Relaxed structures: Cd2OSe

In Cd2OSe, one Cd atom in 16 was replaced by Cu, Ag or Bi. All runs used one cell of 32 atoms, in which the atoms and the lattice relaxed.

Cd2OSe (I-42d), relaxed in r2SCAN:
{"group": "I-42d", "cell": {"a": 5.61, "c": 10.958}, "sites": [["Cd", "8d", 0.1815, 0.75, 0.125], ["O", "4a", 0, 0, 0], ["Se", "4b", 0, 0, 0.5]]}

Cu substituting for Cd in Cd2OSe (I-42d), 1 in 16, spin-polarized, relaxed in r2SCAN:
32
Lattice="5.5855 -5.6313 -0.0129 -5.5855 -5.6313 0.0129 0.0253 5.6313 -10.7385" pbc="T T T"
O 0.012 -0.006 -10.657
Se -2.684 -2.766 -10.637
Cd -4.548 -1.393 -9.367
Cd -0.865 -4.229 -9.332
Cd 1.052 -1.45 -9.328
Cd -1.082 1.376 -9.332
Se 2.829 0.045 -8.08
O -0.008 2.816 -8.064
O 0.133 -2.874 -7.912
Se -2.899 0.062 -7.868
Cu 1.412 -3.905 -6.715
Cd -1.329 -1.8 -6.693
Cd 4.153 -1.8 -6.737
Cd 1.412 1.815 -6.715
Se 0.137 -5.569 -5.549
O 2.691 -2.874 -5.518
O -2.753 -2.815 -5.353
Se -0.005 0.045 -5.349
Cd 1.787 -7.024 -4.05
Cd -1.679 -4.255 -4.085
Cd 3.689 -4.229 -4.098
Cd 1.772 -1.45 -4.102
Se -0.077 -8.397 -2.779
O -2.773 -5.637 -2.76
O 2.772 -5.621 -2.656
Se 0.05 -2.849 -2.651
Cd -4.228 -4.593 -1.464
Cd -1.393 -6.612 -1.339
Cd -1.393 -1.051 -1.339
Cd 1.442 -4.593 -1.214
O -5.558 -5.621 -0.022
Se -2.836 -2.849 -0.027

Cu substituting for Cd in Cd2OSe (I-42d), 1 in 16, spin-polarized, relaxed in PBEsol:
32
Lattice="5.5356 -5.5438 -0.0064 -5.5356 -5.5438 0.0064 0.0124 5.5438 -10.7985" pbc="T T T"
Se -2.684 -2.727 -10.707
O -0.002 -0.012 -10.718
Cd -0.91 -4.186 -9.404
Cd -4.499 -1.357 -9.404
Cd 1.041 -1.446 -9.408
Cd -1.081 1.35 -9.374
Se 2.784 0.015 -8.111
O -0.015 2.777 -8.097
O 0.108 -2.855 -7.98
Se -2.905 0.109 -7.905
Cu 1.392 -3.696 -6.751
Cd -1.351 -1.754 -6.769
Cd 1.392 1.773 -6.751
Cd 4.135 -1.754 -6.733
Se 0.153 -5.434 -5.59
O 2.675 -2.855 -5.521
O -2.737 -2.767 -5.398
Se -0.001 0.015 -5.391
Cd 1.747 -6.901 -4.091
Cd -1.671 -4.194 -4.121
Cd 3.693 -4.186 -4.097
Cd 1.742 -1.446 -4.093
Se -0.068 -8.27 -2.788
O -2.75 -5.556 -2.777
O 2.743 -5.547 -2.667
Se 0.033 -2.822 -2.666
Cd -4.188 -4.524 -1.468
Cd -1.382 -6.513 -1.348
Cd -1.382 -1.048 -1.348
Cd 1.423 -4.524 -1.229
O -5.508 -5.547 -0.03
Se -2.798 -2.822 -0.031

Cu substituting for Cd in Cd2OSe (I-42d), 1 in 16, spin-polarized, relaxed in HSE06:
32
Lattice="5.6326 -5.6517 -0.0166 -5.6326 -5.6517 0.0166 0.0328 5.6517 -10.656" pbc="T T T"
Se -2.715 -2.783 -10.562
O 0.023 -0.012 -10.585
Cd -0.901 -4.242 -9.257
Cd 1.073 -1.461 -9.258
Cd -4.554 -1.381 -9.281
Cd -1.073 1.383 -9.269
Se 2.844 0.043 -8.021
O 0.009 2.832 -8.008
O 0.123 -2.882 -7.843
Se -2.874 0.059 -7.799
Cu 1.429 -3.93 -6.664
Cd 4.191 -1.806 -6.715
Cd 1.429 1.817 -6.664
Cd -1.334 -1.806 -6.613
Se 0.099 -5.592 -5.512
O 2.734 -2.882 -5.485
O -2.785 -2.819 -5.303
Se 0.013 0.043 -5.307
Cd 3.758 -4.242 -4.072
Cd 1.785 -1.461 -4.07
Cd 1.778 -7.033 -4.031
Cd -1.703 -4.269 -4.043
Se -0.06 -8.434 -2.75
O -2.798 -5.664 -2.727
O 2.801 -5.637 -2.65
Se 0.042 -2.852 -2.637
Cd -4.252 -4.607 -1.43
Cd -1.404 -6.66 -1.328
Cd -1.404 -1.052 -1.328
Cd 1.444 -4.607 -1.226
O -5.609 -5.637 -0.005
Se -2.85 -2.852 -0.019

Ag substituting for Cd in Cd2OSe (I-42d), 1 in 16, spin-polarized, relaxed in r2SCAN:
32
Lattice="5.5938 -5.6305 0.0378 -5.5938 -5.6305 -0.0378 -0.0737 5.6305 -10.9203" pbc="T T T"
Se -2.887 -2.777 -10.935
O -0.109 0.016 -10.881
Se -2.869 2.788 -10.92
Cd -1.053 -4.185 -9.593
Cd -4.75 -1.439 -9.613
Cd 0.983 -1.37 -9.537
Cd -1.177 1.351 -9.481
O -0.101 -2.757 -8.266
Se 2.782 0.018 -8.172
O -0.095 2.762 -8.187
Se -3.012 -0.071 -8.127
Ag 1.352 -3.82 -6.816
Cd -1.414 -1.807 -6.841
Cd 4.119 -1.807 -6.79
Cd 1.352 1.805 -6.816
Se 0.123 -5.702 -5.542
O -2.794 -2.868 -5.482
Se -0.077 0.018 -5.46
O 2.806 -2.757 -5.365
Cd -1.712 -4.28 -4.188
Cd 1.861 -7.069 -4.057
Cd 1.721 -1.37 -4.095
Cd 3.758 -4.185 -4.038
O -2.78 -5.614 -2.789
Se -0.002 -8.408 -2.734
O 2.782 -5.624 -2.67
Se -0.02 -2.843 -2.749
Cd -1.408 -6.62 -1.374
Cd -4.187 -4.586 -1.431
Cd -1.408 -1.046 -1.374
Cd 1.372 -4.586 -1.318
O -0.004 0.006 -0.041

Ag substituting for Cd in Cd2OSe (I-42d), 1 in 16, spin-polarized, relaxed in PBEsol:
32
Lattice="5.5562 -5.6014 0.0401 -5.5562 -5.6014 -0.0401 -0.0784 5.6014 -10.8308" pbc="T T T"
Se -2.862 -2.762 -10.84
O -0.119 0.018 -10.784
Se -2.859 2.773 -10.837
Cd -1.056 -4.17 -9.51
Cd -4.711 -1.431 -9.535
Cd 0.978 -1.364 -9.46
Cd -1.196 1.342 -9.394
O -0.091 -2.754 -8.186
Se 2.757 0.015 -8.104
O -0.101 2.746 -8.12
Se -3.011 -0.065 -8.047
Ag 1.34 -3.798 -6.759
Cd -1.413 -1.781 -6.792
Cd 1.34 1.786 -6.759
Cd 4.093 -1.781 -6.726
Se 0.135 -5.667 -5.511
O -2.775 -2.856 -5.438
Se -0.077 0.015 -5.415
O 2.771 -2.754 -5.333
Cd -1.68 -4.26 -4.164
Cd 1.702 -1.364 -4.058
Cd 1.835 -7.033 -4.024
Cd 3.736 -4.17 -4.008
O -2.757 -5.584 -2.775
Se -0.014 -8.363 -2.718
Se -0.017 -2.828 -2.722
O 2.758 -5.595 -2.644
Cd -1.399 -6.588 -1.364
Cd -4.16 -4.55 -1.431
Cd -1.399 -1.049 -1.364
Cd 1.362 -4.55 -1.296
O 0.001 0.006 -0.044

Ag substituting for Cd in Cd2OSe (I-42d), 1 in 16, spin-polarized, relaxed in HSE06:
32
Lattice="5.6211 -5.6605 0.0456 -5.6211 -5.6605 -0.0456 -0.0898 5.6605 -10.8535" pbc="T T T"
Se -2.901 2.803 -10.859
O -0.132 0.018 -10.812
Cd -4.779 -1.448 -9.566
Cd -1.09 -4.207 -9.533
Cd 0.968 -1.383 -9.478
Cd -1.202 1.372 -9.429
O -0.136 -2.764 -8.224
Se -3.052 -0.072 -8.073
Se 2.777 0.008 -8.122
O -0.104 2.774 -8.137
Ag 1.349 -3.845 -6.772
Cd -1.438 -1.804 -6.799
Cd 1.349 1.797 -6.772
Cd 4.136 -1.804 -6.745
Se 0.129 -5.733 -5.516
O -2.819 -2.886 -5.452
Se -0.079 0.008 -5.422
O 2.834 -2.764 -5.32
Cd -1.721 -4.288 -4.16
Cd 1.73 -1.383 -4.066
Cd 1.856 -7.108 -4.024
Cd 3.789 -4.207 -4.011
O -2.791 -5.643 -2.777
Se -0.002 -8.456 -2.713
O 2.795 -5.656 -2.651
Se -0.022 -2.857 -2.731
Cd -1.416 -6.666 -1.368
Cd -4.208 -4.605 -1.426
Cd -1.416 -1.055 -1.368
Cd 1.375 -4.605 -1.311
Se -2.831 -8.456 -0.023
O -0.007 0.005 -0.039

Bi substituting for Cd in Cd2OSe (I-42d), 1 in 16, relaxed in r2SCAN:
32
Lattice="5.6883 -5.5751 0.0603 -5.6883 -5.5751 -0.0603 -0.1169 5.5751 -11.0779" pbc="T T T"
O -0.136 0.011 -11.061
Se -2.96 2.748 -11.098
Cd -1.282 -4.196 -9.805
Cd -4.866 -1.411 -9.786
Cd 0.903 -1.401 -9.75
Cd -1.124 1.43 -9.702
O -0.249 -2.802 -8.415
Se -3.016 0.002 -8.371
Se 2.742 -0.089 -8.273
O -0.071 2.754 -8.277
Cd -1.575 -1.742 -6.96
Bi 1.349 -3.594 -6.909
Cd 4.273 -1.742 -6.857
Cd 1.349 1.729 -6.909
O -2.919 -2.821 -5.6
Se 0.026 -5.573 -5.507
Se -0.044 -0.089 -5.545
O 2.947 -2.802 -5.403
Cd -1.866 -4.145 -4.175
Cd 1.875 -6.986 -4.092
Cd 1.795 -1.401 -4.068
Cd 3.98 -4.196 -4.012
O -2.854 -5.564 -2.817
Se -0.031 -2.827 -2.779
Se 0.032 -8.313 -2.731
O 2.851 -5.58 -2.718
Cd -1.437 -6.52 -1.4
Cd -4.28 -4.577 -1.424
Cd 1.406 -4.577 -1.375
Cd -1.437 -1.034 -1.4
O 5.652 -5.58 0.039
Se 2.783 -2.738 -0.009

Bi substituting for Cd in Cd2OSe (I-42d), 1 in 16, relaxed in PBEsol:
32
Lattice="5.6559 -5.5329 0.0633 -5.6559 -5.5329 -0.0633 -0.1228 5.5329 -11.0056" pbc="T T T"
O -0.144 0.013 -10.988
Se -2.95 2.726 -11.028
Cd -1.299 -4.17 -9.742
Cd -4.835 -1.399 -9.723
Cd 0.894 -1.395 -9.689
Cd -1.139 1.42 -9.633
O -0.267 -2.779 -8.367
Se -3.007 -0.001 -8.323
Se 2.712 -0.099 -8.221
O -0.073 2.73 -8.221
Bi 1.337 -3.546 -6.863
Cd -1.574 -1.712 -6.915
Cd 1.337 1.702 -6.863
Cd 4.249 -1.712 -6.811
O -2.909 -2.803 -5.568
Se 0.026 -5.534 -5.465
Se -0.038 -0.099 -5.505
O 2.941 -2.779 -5.358
Cd -1.842 -4.113 -4.156
Cd 1.853 -6.932 -4.066
Cd 3.974 -4.17 -3.983
Cd 1.78 -1.395 -4.037
O -2.837 -5.52 -2.801
Se -0.032 -2.807 -2.761
Se 0.031 -8.249 -2.709
O 2.834 -5.538 -2.697
Cd -1.429 -6.477 -1.392
Cd -4.255 -4.532 -1.417
Cd 1.396 -4.532 -1.366
Cd -1.429 -1.037 -1.392
O 5.619 -5.538 0.041
Se 2.766 -2.717 -0.011
